Cubic MgZrPdIn from first principles

This crystal was derived from MgZrPdZn (F-43m) by replacing Zn by In.

Structure relaxed by PBEsol in the program VASP. Relaxed separately: the machine-learned potential PET-OMat-S, r2SCAN (VASP) and MS-B86bl (VASP).

Computing times, on virtual CPUs of a shared AMD EPYC server
Method | k-points | One run
PBEsol (VASP) | 10×10×10 | not given
r2SCAN (VASP) | 10×10×10 | not given
MS-B86bl (VASP) | 10×10×10 | not given
PET-OMat-S | n/a | under 1 s on 1 CPU
PBEsol+DMFT (w2dynamics) | 16×16×16 | 5.7 min on 8 CPUs
One run is the wall time to compute the 4-atom cell from scratch, at fixed geometry with those k-points, plus any analysis of its bands, orbitals and charges, which differs between methods. DMFT's k-points and times are for primitive cells, which can have fewer atoms, and one run covers its bands and all the iterations of its loop.

The Fermi velocity is from interpolated bands, which at times puts it 10 to 20% too low. MS-B86bl is a meta-GGA “made simple”, meant for molecules on metals. The density of states is a broadened average over interpolated bands, and can be 20% or more from the value at the Fermi level itself.

{"space_group": "F-43m (No. 216)", "abc_angstrom": [6.711, 6.711, 6.711], "angles": [90, 90, 90], "sites": [["Mg", "4a", 0, 0, 0], ["In", "4d", 0.25, 0.25, 0.75], ["Zr", "4b", 0, 0, 0.5], ["Pd", "4c", 0.25, 0.25, 0.25]]}

Formation energy (eV/atom): PBEsol gives −0.447, PET-OMat-S gives −0.427, r2SCAN gives −0.476, MS-B86bl gives −0.485
Volume per atom (Å³): PBEsol gives 18.89, PET-OMat-S gives 19.65, r2SCAN gives 19.32, MS-B86bl gives 19.39
Bulk modulus (GPa): PBEsol gives 106, PET-OMat-S gives 92, r2SCAN gives 103
Density of states at E_F (states/eV per atom): PBEsol gives 0.44, r2SCAN gives 0.42, MS-B86bl gives 0.42
Shear modulus (GPa): PBEsol gives 28, PET-OMat-S gives 28, r2SCAN gives 27
Highest phonon at Γ (cm⁻¹): PBEsol gives 240, PET-OMat-S gives 228, r2SCAN gives 237
Mean Fermi velocity (10⁵ m/s): PBEsol gives 5.2, r2SCAN gives 5.6, MS-B86bl gives 5.5

It has no band gap in PBEsol, and the states at the Fermi level are mainly Zr d and Pd d. Dynamical mean-field theory (PBEsol+DMFT in w2dynamics; U = 5.1 eV and J = 0.7 eV on Pd d) describes the paramagnet at 600 K. Such results depend on U and J. The paramagnet is a Fermi liquid. It has a mass enhancement of 1.0 and no large unscreened d moment.

At 0 K, PBEsol finds no imaginary vibration at the zone centre.